Crystal record: CoNiCuPd (Pmm2)

This crystal was built from CoNiCu2 (Pmm2; itself made from Co by substitution) by replacing 50% of the Cu by Pd in an ordered pattern.

How was it computed?
The geometry is from PBE (VASP, 500 eV cutoff) under symmetry constraints. Values from the machine-learned potential SevenNet-l3i5 and r2SCAN (VASP) follow a separate relaxation.

Computing times, on virtual CPUs of a shared server
Method | k-points | One run
PBE (VASP) | 14×10×4 | 3.4 min on 12 CPUs
r2SCAN (VASP) | 14×10×4 | 13 min on 16 CPUs
SevenNet-l3i5 | n/a | under 1 s on 1 CPU
One run is the wall time to compute the 8-atom cell from scratch, at fixed geometry with those k-points, plus any analysis of its bands, orbitals and charges, which differs between methods.

The density of states is a broadened average over interpolated bands, and can be 20% or more from the value at the Fermi level itself. Bulk CoNiCuPd was computed with parallel spins. At its relaxed geometry under PBE, one antiparallel start ends about 185 meV per magnetic atom higher, and no other order was tried.

Where are the atoms?
The crystal is orthorhombic, Pmm2 (No. 25), with a = 2.641 Å, b = 3.538 Å, c = 10.594 Å. Its sites are Co 1a (0, 0, 0.0002), 1d (1/2, 1/2, 0.1092); Ni 1d (1/2, 1/2, 0.8841), 1d (1/2, 1/2, 0.6222); Pd 1a (0, 0, 0.7522), 1a (0, 0, 0.2463); Cu 1a (0, 0, 0.5028), 1d (1/2, 1/2, 0.3829).

What does the calculation predict?
Property | PBE | SevenNet-l3i5 | r2SCAN
Formation energy (eV/atom) | 0.022 | −0.002 | n/a
Spin moment per atom (μB) | 0.64 | n/a | 0.71
Volume per atom (Å³) | 12.37 | 12.24 | 12.07
Bulk modulus (GPa) | n/a | 181 | n/a
Density of states within 0.4 eV of E_F (states/eV per atom) | 1.09 | n/a | 0.87

It has no band gap in PBE, and the states at the Fermi level are mainly Ni d and Co d.

What is known of its stability?
At 0 K, SevenNet-l3i5 finds no imaginary vibration in a supercell of 64 atoms. In PBE it is unstable against its elements.